Relaxed structures: CsCdBr3

Shear strain was applied to CsCdBr3 between [11-20] and [1-100]. The strain is the decrease of the right angle between them, in hundredths of a radian. Only the atoms relaxed in the strained cells.

CsCdBr3 (P63/mmc), +1.8% shear strain between [11-20] and [1-100], relaxed in PBEsol (VASP):
{"group": "P2_1/m", "cell": {"a": 7.559, "b": 6.705, "c": 7.619, "beta": 119.22}, "sites": [["Br", "2e", 0.1654, 0.75, 0.3324], ["Br", "2e", 0.1686, 0.75, 0.8328], ["Br", "2e", 0.3341, 0.25, 0.1654], ["Cd", "2a", 0, 0, 0], ["Cs", "2e", 0.3334, 0.25, 0.6657]]}

CsCdBr3 (P63/mmc), +3.6% shear strain between [11-20] and [1-100], relaxed in PBEsol (VASP):
{"group": "P2_1/m", "cell": {"a": 7.5, "b": 6.705, "c": 7.62, "beta": 118.44}, "sites": [["Br", "2e", 0.1638, 0.75, 0.3308], ["Br", "2e", 0.1701, 0.75, 0.8325], ["Br", "2e", 0.3339, 0.25, 0.1637], ["Cd", "2a", 0, 0, 0], ["Cs", "2e", 0.3336, 0.25, 0.6649]]}

CsCdBr3 (P63/mmc), +5.4% shear strain between [11-20] and [1-100], relaxed in PBEsol (VASP):
{"group": "P2_1/m", "cell": {"a": 7.441, "b": 6.705, "c": 7.622, "beta": 117.66}, "sites": [["Br", "2e", 0.1622, 0.75, 0.3292], ["Br", "2e", 0.1713, 0.75, 0.8321], ["Br", "2e", 0.3338, 0.25, 0.1616], ["Cd", "2a", 0, 0, 0], ["Cs", "2e", 0.3338, 0.25, 0.6638]]}
